Relaxed structures from a DFT study of Y on Ga's site in GaN (P63mc); neutral

They can include metastable forms, forms that only their symmetry keeps from distorting, and reference structures, such as a clean host or a free molecule. Many lattices were held, and may come from another functional.

A supercell with the defect (35 Ga, 36 N and 1 Y atoms), relaxed in r2SCAN:
72
Lattice="9.567 0 0 4.7835 8.2853 0 0 0 10.3854" pbc="T T T"
Ga 3.227 1.829 0
Ga 6.34 1.829 0
Ga 7.964 4.641 0
Ga 11.17 4.641 0
Ga 6.407 7.338 0
Ga 12.726 7.338 0
N 9.567 7.365 1.949
N 3.184 1.839 1.962
N 6.383 1.839 1.962
N 4.783 4.603 1.952
N 7.977 4.6 1.962
N 11.157 4.6 1.962
N 6.377 7.37 1.962
N 12.756 7.37 1.962
N 9.567 1.841 2.168
Ga 4.783 0.917 2.595
Ga 3.19 3.683 2.593
Ga 6.377 3.683 2.593
Ga 4.783 6.443 2.593
Ga 7.975 6.446 2.595
Ga 11.158 6.446 2.595
Ga 1.609 0.912 2.662
Ga 7.957 0.912 2.662
Ga 9.567 3.7 2.662
N 4.783 0.917 4.546
N 3.192 3.684 4.546
N 6.374 3.684 4.546
N 4.783 6.44 4.546
N 7.976 6.446 4.546
N 11.158 6.446 4.546
N 1.607 0.913 4.607
N 7.96 0.913 4.607
N 9.567 3.697 4.607
Ga 3.204 1.848 5.194
Ga 6.363 1.848 5.194
Ga 9.567 1.841 5.216
Ga 4.783 4.603 5.194
Ga 7.959 4.612 5.194
Ga 11.175 4.612 5.194
Ga 6.379 7.348 5.194
Ga 12.754 7.348 5.194
Ga 9.567 7.365 5.195
N 3.208 1.853 7.135
N 6.359 1.853 7.135
N 7.952 4.613 7.135
N 11.182 4.613 7.135
N 6.377 7.342 7.135
N 12.757 7.342 7.135
N 9.567 1.841 7.206
N 4.783 4.603 7.152
N 9.567 7.364 7.151
Ga 1.64 0.894 7.748
Ga 7.927 0.894 7.748
Ga 9.567 3.734 7.748
Ga 4.783 0.922 7.793
Ga 3.191 3.683 7.792
Ga 6.376 3.683 7.792
Ga 4.783 6.442 7.792
Ga 7.971 6.443 7.793
Ga 11.162 6.443 7.793
N 1.777 0.815 9.664
N 7.79 0.815 9.664
N 4.783 0.917 9.744
N 9.567 3.893 9.664
N 7.975 6.446 9.744
N 11.158 6.446 9.744
N 3.185 3.68 9.752
N 6.382 3.68 9.752
N 4.783 6.449 9.752
Y 9.567 1.841 10.355
Ga 4.783 4.603 10.384
Ga 9.567 7.365 10.377

A supercell with the defect (95 Ga, 96 N and 1 Y atoms), relaxed in r2SCAN:
192
Lattice="12.756 0 0 6.378 11.047 0 0 0 15.5782" pbc="T T T"
Ga 6.378 1.846 0.005
Ga 4.786 4.605 -0.001
Ga 7.972 4.604 -0.001
Ga 6.379 7.364 -0.001
Ga 9.564 7.363 0.006
Ga 15.949 7.363 0.006
N 3.189 1.839 1.959
N 6.377 1.843 1.962
N 9.565 1.839 1.958
N 4.782 4.602 1.957
N 7.973 4.602 1.956
N 11.162 4.604 1.958
N 14.349 4.604 1.958
N 6.377 7.365 1.957
N 9.565 7.363 1.962
N 12.755 7.363 1.955
N 15.946 7.363 1.962
N 7.974 10.126 1.959
N 11.16 10.126 1.955
N 14.351 10.126 1.955
N 17.537 10.126 1.958
N 12.755 1.84 2.146
Ga 1.611 0.91 2.648
Ga 4.785 0.919 2.601
Ga 7.969 0.919 2.601
Ga 11.143 0.91 2.648
Ga 3.187 3.681 2.599
Ga 6.378 3.683 2.598
Ga 9.568 3.681 2.599
Ga 12.756 3.702 2.647
Ga 4.784 6.443 2.598
Ga 7.971 6.443 2.597
Ga 11.161 6.446 2.601
Ga 14.35 6.446 2.601
Ga 6.377 9.207 2.599
Ga 9.569 9.204 2.602
Ga 12.755 9.205 2.593
Ga 15.942 9.203 2.601
N 12.757 9.206 4.549
N 1.61 0.912 4.593
N 4.786 0.921 4.556
N 7.972 0.921 4.556
N 11.147 0.912 4.593
N 3.188 3.682 4.557
N 6.379 3.684 4.552
N 9.569 3.682 4.557
N 12.757 3.7 4.593
N 4.785 6.444 4.552
N 7.973 6.444 4.552
N 11.162 6.446 4.556
N 14.352 6.446 4.556
N 6.379 9.208 4.557
N 9.569 9.205 4.557
N 15.945 9.205 4.557
Ga 3.197 1.843 5.21
Ga 6.379 1.843 5.193
Ga 9.56 1.843 5.21
Ga 12.757 1.842 5.191
Ga 4.785 4.604 5.192
Ga 7.973 4.604 5.192
Ga 11.158 4.609 5.209
Ga 14.356 4.609 5.209
Ga 6.379 7.364 5.192
Ga 9.567 7.365 5.193
Ga 12.757 7.367 5.193
Ga 15.947 7.365 5.193
Ga 7.976 10.12 5.21
Ga 11.164 10.126 5.193
Ga 14.35 10.126 5.193
Ga 17.538 10.12 5.21
N 6.377 1.842 7.147
N 4.785 4.604 7.146
N 7.97 4.604 7.146
N 6.377 7.362 7.146
N 9.565 7.363 7.147
N 12.755 7.366 7.147
N 15.945 7.363 7.147
N 11.162 10.125 7.147
N 14.348 10.125 7.147
N 3.19 1.841 7.162
N 9.564 1.841 7.162
N 12.755 1.841 7.154
N 11.159 4.604 7.162
N 14.351 4.604 7.162
N 7.972 10.124 7.162
N 17.538 10.124 7.162
Ga 1.591 0.922 7.796
Ga 4.786 0.918 7.788
Ga 7.968 0.918 7.788
Ga 11.164 0.922 7.796
Ga 3.193 3.685 7.789
Ga 6.377 3.683 7.788
Ga 9.562 3.685 7.789
Ga 12.755 3.678 7.796
Ga 4.784 6.443 7.788
Ga 7.971 6.443 7.788
Ga 11.161 6.448 7.788
Ga 14.35 6.448 7.788
Ga 6.377 9.2 7.789
Ga 9.57 9.203 7.788
Ga 12.755 9.205 7.789
Ga 15.941 9.203 7.788
N 4.789 0.918 9.74
N 7.969 0.918 9.74
N 3.196 3.687 9.739
N 6.379 3.684 9.743
N 9.562 3.687 9.739
N 4.785 6.444 9.743
N 7.973 6.444 9.743
N 11.163 6.45 9.74
N 14.35 6.45 9.74
N 6.379 9.2 9.739
N 9.573 9.204 9.74
N 12.757 9.206 9.744
N 15.94 9.204 9.74
N 1.592 0.923 9.757
N 11.165 0.923 9.757
N 12.757 3.68 9.757
Ga 3.199 1.846 10.371
Ga 6.379 1.843 10.382
Ga 9.558 1.846 10.37
Ga 12.756 1.842 10.412
Ga 4.786 4.605 10.386
Ga 7.971 4.605 10.386
Ga 11.154 4.609 10.371
Ga 14.359 4.609 10.371
Ga 6.379 7.363 10.386
Ga 9.567 7.365 10.382
Ga 12.757 7.366 10.384
Ga 15.946 7.365 10.382
Ga 7.974 10.117 10.371
Ga 11.163 10.127 10.384
Ga 14.35 10.127 10.384
Ga 17.539 10.117 10.37
N 6.377 1.844 12.334
N 3.209 1.85 12.317
N 9.544 1.85 12.317
N 4.785 4.604 12.342
N 7.969 4.604 12.342
N 11.142 4.616 12.318
N 14.369 4.616 12.317
N 6.377 7.361 12.342
N 9.563 7.362 12.335
N 12.755 7.364 12.34
N 15.947 7.362 12.334
N 7.974 10.103 12.318
N 11.161 10.126 12.34
N 14.349 10.126 12.34
N 17.536 10.102 12.317
N 12.755 1.84 12.404
Ga 1.647 0.89 12.941
Ga 11.107 0.889 12.94
Ga 12.756 3.743 12.942
Ga 4.791 0.921 12.978
Ga 7.963 0.921 12.978
Ga 3.19 3.683 12.976
Ga 6.377 3.682 12.981
Ga 9.565 3.683 12.976
Ga 4.783 6.444 12.981
Ga 7.972 6.444 12.981
Ga 11.156 6.45 12.978
Ga 14.354 6.45 12.978
Ga 6.377 9.204 12.976
Ga 9.57 9.198 12.979
Ga 12.755 9.205 12.981
Ga 15.94 9.198 12.978
N 1.795 0.807 14.86
N 10.961 0.805 14.859
N 4.823 0.916 14.933
N 7.934 0.916 14.932
N 3.187 3.681 14.938
N 6.379 3.685 14.939
N 9.572 3.68 14.938
N 12.758 3.913 14.86
N 4.786 6.444 14.939
N 7.972 6.444 14.939
N 11.147 6.481 14.933
N 14.366 6.481 14.933
N 6.378 9.212 14.938
N 9.591 9.175 14.933
N 12.756 9.206 14.936
N 15.921 9.175 14.932
Y 12.754 1.84 15.524
Ga 3.249 1.829 15.574
Ga 9.507 1.828 15.574
Ga 11.145 4.662 15.574
Ga 14.369 4.661 15.574
Ga 12.756 7.371 15.573
Ga 8.015 10.083 15.574
Ga 11.167 10.124 15.573
Ga 14.346 10.124 15.573
Ga 17.498 10.082 15.574

A supercell with the defect (35 Ga, 36 N and 1 Y atoms), relaxed in HSE06 with r2SCAN's correction to the forces for the k-mesh:
72
Lattice="9.5511 0 0 4.7755 8.2715 0 0 0 10.3603" pbc="T T T"
N 4.773 4.593 1.945
N 9.548 7.35 1.943
N 3.177 1.833 1.956
N 6.369 1.833 1.955
N 7.961 4.59 1.955
N 11.136 4.59 1.955
N 6.365 7.355 1.955
N 12.732 7.355 1.955
N 9.549 1.836 2.155
Ga 4.773 0.914 2.586
Ga 3.182 3.675 2.583
Ga 6.364 3.675 2.583
Ga 4.773 6.43 2.583
Ga 7.96 6.433 2.586
Ga 11.138 6.433 2.586
Ga 1.604 0.909 2.651
Ga 7.942 0.909 2.651
Ga 9.549 3.691 2.651
N 4.778 0.918 4.533
N 3.19 3.68 4.533
N 6.367 3.68 4.533
N 4.778 6.432 4.533
N 7.965 6.438 4.533
N 11.142 6.438 4.533
N 1.606 0.914 4.593
N 7.95 0.914 4.593
N 9.554 3.692 4.593
Ga 3.2 1.847 5.179
Ga 6.355 1.847 5.179
Ga 9.553 1.84 5.2
Ga 4.778 4.597 5.178
Ga 7.948 4.607 5.178
Ga 11.158 4.607 5.179
Ga 6.371 7.339 5.179
Ga 12.736 7.338 5.179
Ga 9.553 7.355 5.178
N 3.2 1.848 7.116
N 6.346 1.847 7.116
N 4.773 4.593 7.133
N 7.937 4.603 7.116
N 11.16 4.603 7.116
N 6.364 7.328 7.116
N 9.548 7.35 7.131
N 12.733 7.328 7.116
N 9.548 1.836 7.187
Ga 1.635 0.891 7.727
Ga 7.911 0.891 7.727
Ga 9.549 3.726 7.727
Ga 4.773 0.918 7.771
Ga 3.183 3.675 7.769
Ga 6.363 3.675 7.769
Ga 4.773 6.429 7.769
Ga 7.956 6.431 7.771
Ga 11.141 6.431 7.771
N 1.773 0.818 9.641
N 7.782 0.818 9.641
N 9.554 3.885 9.641
N 4.778 0.918 9.718
N 3.182 3.676 9.727
N 6.374 3.676 9.727
N 4.778 6.441 9.727
N 7.965 6.438 9.718
N 11.142 6.437 9.718
Y 9.553 1.84 10.325
Ga 9.553 7.355 10.348
Ga 3.224 1.828 10.357
Ga 6.331 1.828 10.357
Ga 4.778 4.597 10.356
Ga 7.953 4.637 10.356
Ga 11.154 4.637 10.356
Ga 6.4 7.328 10.356
Ga 12.707 7.328 10.357

A supercell with the defect (35 Ga, 36 N and 1 Y atoms), relaxed in PBEsol with r2SCAN's correction to the forces for the k-mesh:
72
Lattice="9.5416 0 0 4.7708 8.2633 0 0 0 10.3637" pbc="T T T"
N 4.768 4.588 1.945
N 9.539 7.342 1.942
N 3.173 1.831 1.955
N 6.363 1.831 1.955
N 7.953 4.585 1.955
N 11.125 4.585 1.955
N 6.358 7.347 1.955
N 12.72 7.347 1.955
N 9.539 1.834 2.155
Ga 4.768 0.912 2.588
Ga 3.179 3.671 2.586
Ga 6.357 3.671 2.586
Ga 4.768 6.423 2.586
Ga 7.951 6.427 2.588
Ga 11.126 6.426 2.588
Ga 1.602 0.907 2.651
Ga 7.934 0.907 2.652
Ga 9.539 3.688 2.652
N 4.774 0.917 4.533
N 3.187 3.677 4.533
N 6.361 3.677 4.533
N 4.774 6.426 4.533
N 7.958 6.432 4.533
N 11.131 6.432 4.533
N 1.606 0.914 4.593
N 7.942 0.914 4.593
N 9.545 3.69 4.593
Ga 3.198 1.846 5.181
Ga 6.349 1.846 5.181
Ga 9.544 1.839 5.201
Ga 4.774 4.593 5.181
Ga 7.941 4.603 5.181
Ga 11.148 4.603 5.181
Ga 6.365 7.332 5.181
Ga 9.544 7.348 5.182
Ga 12.724 7.331 5.181
N 3.196 1.846 7.118
N 6.339 1.846 7.118
N 4.768 4.588 7.135
N 7.929 4.598 7.118
N 11.149 4.598 7.118
N 6.357 7.32 7.118
N 9.539 7.342 7.134
N 12.72 7.319 7.117
N 9.538 1.833 7.184
Ga 1.631 0.891 7.729
Ga 7.904 0.89 7.729
Ga 9.539 3.72 7.73
Ga 4.768 0.917 7.776
Ga 3.179 3.671 7.773
Ga 6.357 3.671 7.774
Ga 4.768 6.423 7.773
Ga 7.948 6.424 7.775
Ga 11.13 6.424 7.776
N 1.772 0.818 9.641
N 7.774 0.816 9.641
N 9.545 3.881 9.642
N 4.773 0.918 9.721
N 3.18 3.673 9.728
N 6.368 3.673 9.729
N 4.774 6.434 9.729
N 7.958 6.431 9.72
N 11.132 6.431 9.721
Y 9.542 1.838 10.333
Ga 3.219 1.829 10.362
Ga 6.327 1.828 10.362
Ga 4.774 4.593 10.361
Ga 7.946 4.63 10.362
Ga 11.144 4.629 10.362
Ga 6.392 7.322 10.362
Ga 9.544 7.348 10.353
Ga 12.697 7.321 10.362
